MgZnIn (P-62m)

MgZnIn was built from MgZnAl (P-62m) by replacing Al by In.

Structure relaxed by r2SCAN in our DFT code. Relaxed separately: the hybrid HSE06 (our DFT code), PBEsol (our DFT code) and the machine-learned potential PET-OMAD-S.

Computing times, on virtual CPUs of a shared AMD EPYC server
Method | k-points | One run
r2SCAN (our DFT code) | 5×5×8 | 60 s on 1 CPU
PBEsol (our DFT code) | 5×5×8 | 40 s on 1 CPU
revTPSS (VASP) | 5×5×8 | not given
r2SCAN-L (VASP) | 5×5×8 | not given
HSE06 (our DFT code) | 5×5×8 | 1.7 min on 6 CPUs
PET-OMAD-S | n/a | under 1 s on 1 CPU
One run is the wall time to compute the 9-atom cell from scratch, at fixed geometry with those k-points, plus any analysis of its bands, orbitals and charges, which differs between methods.

The cell's proportions changed by 27% as it relaxed. A machine-learned potential finds that this structure, once disturbed, distorts and gains at least 7 meV per atom. HSE06 tends to make a metal's bands too wide and its moments too large, so a GGA is often nearer to measurement. The density of states is a broadened average over interpolated bands, and can be 20% or more from the value at the Fermi level itself.

The crystal is hexagonal (P-62m). Its primitive cell in JSON:
{"lattice_angstrom": [[7.6567, 0.0, 0.0], [-3.8284, 6.6309, 0.0], [0.0, 0.0, 3.5284]], "species": ["Mg", "Mg", "Mg", "In", "In", "In", "Zn", "Zn", "Zn"], "fractional": [[0.0, 0.6219, 0.0], [0.6219, 0.0, 0.0], [0.3781, 0.3781, 0.0], [0.0, 0.2868, 0.5], [0.2868, 0.0, 0.5], [0.7133, 0.7133, 0.5], [0.0, 0.0, 0.0], [0.6667, 0.3333, 0.5], [0.3333, 0.6667, 0.5]]}

Property | r2SCAN | HSE06 | PBEsol | PET-OMAD-S
Formation energy (eV/atom) | −0.064 | −0.058 | −0.056 | −0.070
Volume per atom (Å³) | 19.90 | 20.48 | 19.71 | 19.70
Bulk modulus (GPa) | n/a | n/a | n/a | 52
Density of states at E_F (states/eV per atom) | 0.27 | 0.28 | 0.32 | n/a
Highest phonon at Γ (cm⁻¹) | n/a | 201 | 204 | 203

It has no band gap in r2SCAN. It has none in HSE06 either.

At 0 K, PET-OMAD-S finds it unstable, with imaginary vibration in a supercell of 36 atoms (down to 60i cm⁻¹).